Ta5Nb5Mn2 (Pmmm)

Ta5Nb5Mn2 was built from Nb5Mn (Cmmm) by making a 1 + 1 superlattice of Nb and Ta (100) planes ({110} on the underlying cubic axes).

Structure relaxed by r2SCAN in the program VASP. Relaxed separately: PBEsol (GPAW) and the machine-learned potential SevenNet-l3i5.

Computing times, on virtual CPUs of a shared Intel Xeon server
Method | k-points | One run
r2SCAN (VASP) | 9×7×2 | not given
r2SCAN (GPAW) | 9×7×2 | 3.7 min on 8 CPUs
PBEsol (GPAW) | 9×7×2 | 2.2 min on 8 CPUs
MS-PBEl (VASP) | 9×7×2 | not given
MS2 (VASP) | 9×7×2 | not given
SevenNet-l3i5 | n/a | under 1 s on 1 CPU
One run is the wall time to compute the 12-atom cell from scratch, at fixed geometry with those k-points, plus any analysis of its bands, orbitals and charges, which differs between methods.

The properties listed below are for a state with no moment on Mn. The formation energy's elemental references include antiferromagnetic fcc Mn. The density of states is a broadened average over interpolated bands, and can be 20% or more from the value at the Fermi level itself. The k-mesh alone can make changes of about 3% in the density of states, so its trend here is hardly resolved.

data_Ta5Nb5Mn2
_symmetry_space_group_name_H-M 'Pmmm'
_symmetry_Int_Tables_number 47
_cell_length_a 3.217
_cell_length_b 4.616
_cell_length_c 13.555
_cell_angle_alpha 90
_cell_angle_beta 90
_cell_angle_gamma 90
loop_
_atom_site_label
_atom_site_fract_x
_atom_site_fract_y
_atom_site_fract_z
Mn1 0.5 0 0.5
Mn2 0.5 0.5 0
Ta1 0 0 0
Nb1 0 0.5 0.5
Ta2 0 0 0.3462
Nb2 0 0.5 0.1566
Ta3 0.5 0 0.1685
Nb3 0.5 0.5 0.3333

Property | r2SCAN | PBEsol | SevenNet-l3i5
Formation energy (eV/atom) | 0.055 | −0.018 | 0.027
Volume per atom (Å³) | 16.77 | 16.35 | 17.20
Bulk modulus (GPa) | n/a | n/a | 191
Density of states within 0.4 eV of E_F (states/eV per atom) | 0.98 | 1.03 | n/a

It has no band gap in r2SCAN, and the states at the Fermi level are mainly Ta d and Nb d.

At 0 K, SevenNet-l3i5 finds it unstable, with imaginary vibration in a supercell of 48 atoms (down to 49i cm⁻¹). In r2SCAN it is unstable against its elements.